Computed properties of Cr3NaN (P-4m2)

This crystal was modelled from Mn3AgN (Pm-3m) by replacing Mn by Cr, then replacing Ag by Na.

Method
PBEsol: plane-wave DFT (VASP), gave the structure
r2SCAN: meta-GGA DFT (our DFT code), relaxed for itself
PBE: plane-wave DFT (our DFT code), relaxed for itself

Computing times, on virtual CPUs of a shared Intel Xeon (Granite Rapids) server
Method | k-points | One run
PBEsol (VASP) | 8×8×4 | not given
PBE (our DFT code) | 8×8×4 | 88 s on 1 CPU
r2SCAN (our DFT code) | 8×8×4 | 2.1 min on 2 CPUs
HSE03 (our DFT code) | 5×5×2 | 1.8 min on 4 CPUs
One run is the wall time to compute the 10-atom cell from scratch, at fixed geometry with those k-points, plus any analysis of its bands, orbitals and charges, which differs between methods.

A machine-learned potential finds that this structure, once disturbed, distorts and gains at least 31 meV per atom. The density of states is a broadened average over interpolated bands, and can be 20% or more from the value at the Fermi level itself. The spins were started antiparallel, and another order may lie lower.

Structure
The crystal is tetragonal (P-4m2). Its 10-atom cell in fractional coordinates:
a, b, c = 3.963, 3.963, 8.044 Å; α, β, γ = 90°, 90°, 90°
N 0.5 0.5 0.25
N 0.5 0.5 0.75
Cr 0.5 0 0.2674
Cr 0.5 0.5 0
Cr 0 0.5 0.2326
Cr 0.5 0 0.7674
Cr 0.5 0.5 0.5
Cr 0 0.5 0.7326
Na 0 0 0
Na 0 0 0.5

Properties
Method | Formation energy (eV/atom) | Volume per atom (Å³) | Density of states within 0.4 eV of E_F (states/eV per atom)
PBEsol | 0.337 | 12.63 | 0.81
r2SCAN | n/a | 14.31 | 0.41
PBE | 0.333 | 13.50 | 0.71

It has no band gap in PBEsol, and the states at the Fermi level are mainly Cr d.

Stability
The machine-learned potential PET-OMat-S relaxes the crystal into a higher symmetry, or very nearly so. In PBEsol it is unstable against its elements.